Orthorhombic ZrSi4C3Ge2 from first principles

This crystal was modelled from SnSi4C3Ge2 (Imm2; itself made from SiC by substitution) by replacing Sn by Zr.

How was it computed?
We optimised the atoms and lattice with plane-wave r2SCAN+rVV10 in VASP, keeping the symmetry.

Computing times, on virtual CPUs of a shared Intel Xeon server
Method | k-points | One run
r2SCAN+rVV10 (VASP) | 10×10×10 | 3.4 min on 8 CPUs
LAK (VASP) | 10×10×10 | 10 min on 2 CPUs
One run is the wall time to compute the 10-atom cell from scratch, at fixed geometry with those k-points, plus any analysis of its bands, orbitals and charges, which differs between methods.

A machine-learned potential finds that this structure, once disturbed, distorts and gains at least 35 meV per atom. The formation energy's elemental references include diamond-cubic C. The density of states is a broadened average over interpolated bands, and can be 20% or more from the value at the Fermi level itself.

What does the calculation predict?
Property | r2SCAN+rVV10
Formation energy (eV/atom) | 0.069
Volume per atom (Å³) | 14.66
Density of states at E_F (states/eV per atom) | 0.24

It has no band gap in r2SCAN+rVV10, and the states at the Fermi level are mainly Zr d, Ge p and Si p. The tight-binding model GFN1-xTB has no result, as it failed a test of convergence.

What is known of its stability?
In r2SCAN+rVV10 it is unstable against its elements.

Where are the atoms?
The crystal is orthorhombic (Imm2). Its primitive cell in POSCAR format:
ZrSi4C3Ge2
1.0
3.3102 0 0
0 0 -3.1395
1.6551 14.1039 1.5698
C Si Ge Zr
3 4 2 1
Direct
0.9814 0.0186 0.0371
0.4073 0.5927 0.1855
0.2165 0.7835 0.5671
0.8719 0.6281 0.2562
0.2486 0.2514 0.5028
0.0203 0.4797 0.9594
0.4456 0.0544 0.1088
0.8093 0.1907 0.3814
0.5829 0.4171 0.8343
0.6663 0.8337 0.6675